Relaxed structures: Hf2CN

In strained Hf2CN, one Hf atom in 16 (next to 3 C and 3 N) was replaced by Zr or Mo. All runs used one cell of 32 atoms, in which the atoms and the lattice normal to the strained plane relaxed.

Zr substituting for Hf (next to 3 C and 3 N) in Hf2CN (R-3m), under -0.5% of biaxial strain in the (0001) plane ({111} on the underlying cubic axes), 1 in 16, relaxed in PBEsol (VASP):
{"group": "R3m", "cell": {"a": 6.412, "c": 31.61}, "sites": [["C", "3a", 0, 0, 0.3763], ["C", "3a", 0, 0, 0.6237], ["C", "9b", 0.0001, 0.5, 0.3764], ["C", "9b", 0.0017, 0.5009, 0.6241], ["Hf", "3a", 0, 0, 0.0001], ["Hf", "3a", 0, 0, 0.4999], ["Hf", "3a", 0, 0, 0.7496], ["Hf", "9b", 0.0001, 0.5, 0.2504], ["Hf", "9b", 0.0001, 0.5001, 0.0001], ["Hf", "9b", 0.0002, 0.5001, 0.7497], ["Hf", "9b", 0.1668, 0.3336, 0.8333], ["N", "3a", 0, 0, 0.1265], ["N", "3a", 0, 0, 0.8734], ["N", "9b", 0.167, 0.3341, 0.4598], ["N", "9b", 0.1687, 0.3373, 0.2064], ["Zr", "3a", 0, 0, 0.2501]]}

Mo substituting for Hf (next to 3 C and 3 N) in Hf2CN (R-3m), under -0.5% of biaxial strain in the (0001) plane ({111} on the underlying cubic axes), 1 in 16, relaxed in PBEsol (VASP):
{"group": "R3m", "cell": {"a": 6.412, "c": 31.391}, "sites": [["C", "3a", 0, 0, 0.376], ["C", "3a", 0, 0, 0.6234], ["C", "9b", 0.1667, 0.3334, 0.7096], ["C", "9b", 0.1692, 0.3384, 0.9566], ["Hf", "3a", 0, 0, 0.5001], ["Hf", "3a", 0, 0, 0.7496], ["Hf", "3a", 0, 0, 0.9987], ["Hf", "9b", 0.0009, 0.5005, 0.7497], ["Hf", "9b", 0.0015, 0.5008, 0.2498], ["Hf", "9b", 0.0018, 0.5009, 0.9995], ["Hf", "9b", 0.1688, 0.3376, 0.8346], ["Mo", "3a", 0, 0, 0.2514], ["N", "3a", 0, 0, 0.1268], ["N", "3a", 0, 0, 0.874], ["N", "9b", 0.1668, 0.3336, 0.4601], ["N", "9b", 0.1702, 0.3404, 0.2067]]}
